Relaxed structures: Ba2LaTaO6

In Ba2LaTaO6, every Ba atom was replaced by Mg, Sn or Pb. Each began in the structure of Ba2LaTaO6, and the atoms and the lattice relaxed within its symmetry.

Pb2LaTaO6 (R-3), held on the lattice of Ba2LaTaO6, relaxed in PBE (VASP):
{"group": "R-3", "cell": {"a": 6.199, "c": 14.942}, "sites": [["La", "3a", 0, 0, 0], ["O", "18f", 0.0481, 0.4444, 0.2501], ["Pb", "6c", 0, 0, 0.2784], ["Ta", "3b", 0, 0, 0.5]]}
